Relaxed structures: AuCu2Sn

The amount of Li in AuCu2Sn was varied, by putting it in place of one Cu atom (site 2 of 3) in cells of 32, 16 and 8 atoms. In each cell the atoms and the lattice relaxed.

AuCu2Sn (Amm2), relaxed in r2SCAN (VASP):
{"group": "Amm2", "cell": {"a": 4.27, "b": 5.919, "c": 10.154}, "sites": [["Au", "4e", 0.5, 0.24, 0.9256], ["Cu", "2a", 0, 0, 0.8325], ["Cu", "2b", 0.5, 0, 0.1518], ["Cu", "4d", 0, 0.2237, 0.0877], ["Sn", "2a", 0, 0, 0.3233], ["Sn", "2b", 0.5, 0, 0.6659]]}

AuCu2Sn (Amm2), relaxed in PBEsol (VASP):
{"group": "Amm2", "cell": {"a": 4.295, "b": 5.784, "c": 10.073}, "sites": [["Au", "4e", 0.5, 0.2423, 0.9249], ["Cu", "2a", 0, 0, 0.8367], ["Cu", "2b", 0.5, 0, 0.1525], ["Cu", "4d", 0, 0.2291, 0.0856], ["Sn", "2a", 0, 0, 0.3219], ["Sn", "2b", 0.5, 0, 0.6679]]}

Li substituting for Cu (site 2 of 3) in AuCu2Sn (Amm2), 6.25% Li, relaxed in r2SCAN (VASP):
{"group": "Cmm2", "cell": {"a": 8.7, "b": 11.716, "c": 10.044}, "sites": [["Au", "4e", 0, 0.1215, 0.0816], ["Au", "4e", 0, 0.1339, 0.5721], ["Au", "4e", 0, 0.3748, 0.5809], ["Au", "4e", 0, 0.3808, 0.0684], ["Cu", "2a", 0, 0, 0.8544], ["Cu", "4c", 0.25, 0.25, 0.6689], ["Cu", "4d", 0.2483, 0.5, 0.1621], ["Cu", "4e", 0, 0.2541, 0.3462], ["Cu", "8f", 0.2457, 0.1147, 0.9134], ["Cu", "8f", 0.2487, 0.3631, 0.4136], ["Li", "2b", 0, 0.5, 0.8419], ["Sn", "2a", 0, 0, 0.335], ["Sn", "2b", 0, 0.5, 0.3318], ["Sn", "4c", 0.25, 0.25, 0.1752], ["Sn", "4d", 0.2414, 0, 0.6747], ["Sn", "4e", 0, 0.2481, 0.8343]]}

Li substituting for Cu (site 2 of 3) in AuCu2Sn (Amm2), 6.25% Li, relaxed in PBEsol (VASP):
{"group": "Cmm2", "cell": {"a": 8.692, "b": 11.58, "c": 9.946}, "sites": [["Au", "4e", 0, 0.1215, 0.0808], ["Au", "4e", 0, 0.1323, 0.5735], ["Au", "4e", 0, 0.3742, 0.5802], ["Au", "4e", 0, 0.38, 0.0706], ["Cu", "2a", 0, 0, 0.8513], ["Cu", "4c", 0.25, 0.25, 0.6657], ["Cu", "4d", 0.2482, 0.5, 0.1595], ["Cu", "4e", 0, 0.2531, 0.3453], ["Cu", "8f", 0.2464, 0.1163, 0.9147], ["Cu", "8f", 0.249, 0.3642, 0.4152], ["Li", "2b", 0, 0.5, 0.843], ["Sn", "2a", 0, 0, 0.3339], ["Sn", "2b", 0, 0.5, 0.3316], ["Sn", "4c", 0.25, 0.25, 0.1758], ["Sn", "4d", 0.2433, 0, 0.6752], ["Sn", "4e", 0, 0.2483, 0.8335]]}

Li substituting for Cu (site 2 of 3) in AuCu2Sn (Amm2), 12.5% Li, relaxed in r2SCAN (VASP):
16
Lattice="0 -5.9102 0 4.3556 -2.9551 4.9879 -4.3556 2.9551 4.9879" pbc="T T T"
Cu -0.057 -4.566 0.85
Cu -0.057 -1.344 0.85
Sn -0.081 0 3.249
Cu -0.009 -2.955 3.374
Au 2.178 -4.411 4.145
Au 2.178 -1.499 4.145
Au -2.178 -4.345 4.318
Au -2.178 -1.565 4.318
Cu 0.057 -4.299 5.838
Cu 0.057 -1.611 5.838
Cu 2.178 -2.955 6.418
Li -2.178 -2.955 6.567
Sn -2.178 0 6.635
Sn 2.178 -5.91 6.662
Sn 0.081 -2.955 8.237
Cu 0.009 -5.91 8.362

Li substituting for Cu (site 2 of 3) in AuCu2Sn (Amm2), 12.5% Li, relaxed in PBEsol (VASP):
16
Lattice="0 -5.803 0 4.3641 -2.9015 4.954 -4.3641 2.9015 4.954" pbc="T T T"
Cu -0.048 -4.461 0.833
Cu -0.048 -1.342 0.833
Sn -0.067 0 3.217
Cu -0.006 -2.902 3.367
Au 2.182 -4.331 4.129
Au 2.182 -1.472 4.129
Au -2.182 -4.281 4.267
Au -2.182 -1.522 4.267
Cu 0.048 -4.244 5.787
Cu 0.048 -1.559 5.787
Cu 2.182 -2.902 6.404
Li -2.182 -2.902 6.527
Sn 2.182 -5.803 6.627
Sn -2.182 0 6.598
Sn 0.067 -2.902 8.171
Cu 0.006 -5.803 8.321

Li substituting for Cu (site 2 of 3) in AuCu2Sn (Amm2), 25% Li, relaxed in r2SCAN (VASP):
8
Lattice="-4.4352 0 0 0 5.9422 0 0 -2.9711 -4.8754" pbc="T T T"
Cu 0 -1.563 -4.054
Cu 0 1.563 -4.054
Li -2.218 2.971 -3.405
Sn -2.218 0 -3.256
Sn 0 2.971 -1.689
Cu 0 0 -1.525
Au -2.218 1.431 -0.759
Au -2.218 4.511 -0.759

Li substituting for Cu (site 2 of 3) in AuCu2Sn (Amm2), 25% Li, relaxed in PBEsol (VASP):
8
Lattice="-4.4213 0 0 0 5.8589 0 0 -2.9294 -4.8533" pbc="T T T"
Cu 0 -1.544 -4.039
Cu 0 1.544 -4.039
Li -2.211 2.929 -3.376
Sn -2.211 0 -3.24
Sn 0 2.929 -1.683
Cu 0 0 -1.519
Au -2.211 1.415 -0.758
Au -2.211 4.444 -0.758
